Computed properties of Ba2Sr2ZnHgBi4 (Cm)

This crystal was derived from BaCaZnBi2 (Cmc21) by replacing Ca by Sr, then replacing 50% of the Zn by Hg in an ordered pattern.

Method
r2SCAN: meta-GGA DFT (VASP), gave the structure
HSE06: hybrid DFT (VASP), at the r2SCAN geometry
PBEsol: plane-wave DFT (VASP), relaxed for itself
PET-OMat-S+D3(BJ): machine-learned potential, relaxed for itself

Computing times, on virtual CPUs of a shared Intel Xeon server
Method | k-points | One run
r2SCAN (VASP) | 5×3×5 | not given
r2SCAN (GPAW) | 5×3×5 | 9.4 min on 8 CPUs
PBEsol (VASP) | 5×3×5 | not given
TM (VASP) | 5×3×5 | not given
HSE06 (VASP) | 3×2×3 | not given
HSEsol (VASP) | 3×2×3 | not given
PET-OMat-S+D3(BJ) | n/a | under 1 s on 1 CPU
One run is the wall time to compute the 10-atom cell from scratch, at fixed geometry with those k-points, plus any analysis of its bands, orbitals and charges, which differs between methods.

Spin-orbit coupling is left out of the properties listed below, though the crystal holds Bi and Hg.

Properties
Property | r2SCAN | HSE06 | PBEsol | PET-OMat-S+D3(BJ)
Band gap (eV) | 0.11 | 0.25 | 0.03 | n/a
Formation energy (eV/atom) | −0.890 | n/a | −0.752 | −0.702
Volume per atom (Å³) | 36.55 | n/a | 34.98 | 35.31
Bulk modulus (GPa) | n/a | n/a | n/a | 29

The r2SCAN gap is so narrow that the bands may be crossed or inverted.

Stability
At 0 K, PET-OMat-S+D3(BJ) finds no imaginary vibration in a supercell of 40 atoms.

Structure
{"space_group": "Cm (No. 8)", "abc_angstrom": [18.731, 4.914, 7.942], "angles": [90, 90.78, 90], "sites": [["Sr", "2a", 0.9801, 0, 0.7972], ["Sr", "2a", 0.0181, 0, 0.3001], ["Hg", "2a", 0.5897, 0, 0.6439], ["Zn", "2a", 0.4117, 0, 0.1413], ["Ba", "2a", 0.7952, 0, 0.487], ["Ba", "2a", 0.2045, 0, 0.9874], ["Bi", "2a", 0.8395, 0, 0.0477], ["Bi", "2a", 0.1666, 0, 0.539], ["Bi", "2a", 0.5628, 0, 0.0271], ["Bi", "2a", 0.432, 0, 0.5091]]}